Computed properties of Zr3CuPd2Al3 (P-62m)

This crystal was derived from Zr3PtPd2Al3 (P-62m) by replacing Pt by Cu.

How was it computed?
The geometry is from r2SCAN (our DFT code, 500 eV cutoff) under symmetry constraints. Single-point runs followed with the hybrid HSE06 (our DFT code). Values from PBEsol (our DFT code) and the machine-learned potential SevenNet-0 follow a separate relaxation.

Computing times, on virtual CPUs of a shared AMD EPYC server
Method | k-points | One run
r2SCAN (our DFT code) | 6×6×9 | 52 s on 1 CPU
PBEsol (our DFT code) | 6×6×9 | 38 s on 1 CPU
r2SCAN-L (VASP) | 6×6×9 | not given
LAK (VASP) | 6×6×9 | not given
HSE06 (our DFT code) | 6×6×9 | 65 s on 8 CPUs
SevenNet-0 | n/a | under 1 s on 1 CPU
PBEsol+DMFT (w2dynamics) | 10×6×6 | not given
One run is the wall time to compute the 9-atom cell from scratch, at fixed geometry with those k-points, plus any analysis of its bands, orbitals and charges, which differs between methods. DMFT's k-points and times are for primitive cells, which can have fewer atoms, and one run covers its bands and all the iterations of its loop.

HSE06 tends to make a metal's bands too wide and its moments too large, so a GGA is often nearer to measurement. The density of states is a broadened average over interpolated bands, and can be 20% or more from the value at the Fermi level itself.

Where are the atoms?
data_Zr3CuPd2Al3
_symmetry_space_group_name_H-M 'P-62m'
_symmetry_Int_Tables_number 189
_cell_length_a 7.073
_cell_length_b 7.073
_cell_length_c 3.599
_cell_angle_alpha 90
_cell_angle_beta 90
_cell_angle_gamma 120
loop_
_atom_site_label
_atom_site_fract_x
_atom_site_fract_y
_atom_site_fract_z
Al1 0 0.2461 0.5
Zr1 0 0.5997 0
Pd1 0.3333 0.6667 0.5
Cu1 0 0 0

What is known of its stability?
At 0 K, PBEsol finds an imaginary vibration in a supercell of 144 atoms, which may only come from too few k-points, though PBEsol in the program Quantum ESPRESSO finds no imaginary vibration at the zone centre.

What does the calculation predict?
Formation energy (eV/atom): r2SCAN gives −0.679, PBEsol gives −0.653, SevenNet-0 gives −0.662
Volume per atom (Å³): r2SCAN gives 17.32, PBEsol gives 16.98, SevenNet-0 gives 17.50
Bulk modulus (GPa): PBEsol gives 142, SevenNet-0 gives 128
Density of states at E_F (states/eV per atom): r2SCAN gives 0.47, HSE06 gives 0.36, PBEsol gives 0.54
Shear modulus (GPa): PBEsol gives 49, SevenNet-0 gives 17
Debye temperature from elasticity (K): PBEsol gives 349, SevenNet-0 gives 211

It has no band gap in r2SCAN. It has none in HSE06 either. Dynamical mean-field theory (PBEsol+DMFT in w2dynamics; U = 5.1 eV and J = 0.7 eV on Pd d) describes the paramagnet at 600 K. Such results depend on U and J. The paramagnet is a Fermi liquid. It has a mass enhancement of 1.0 and no large unscreened d moment.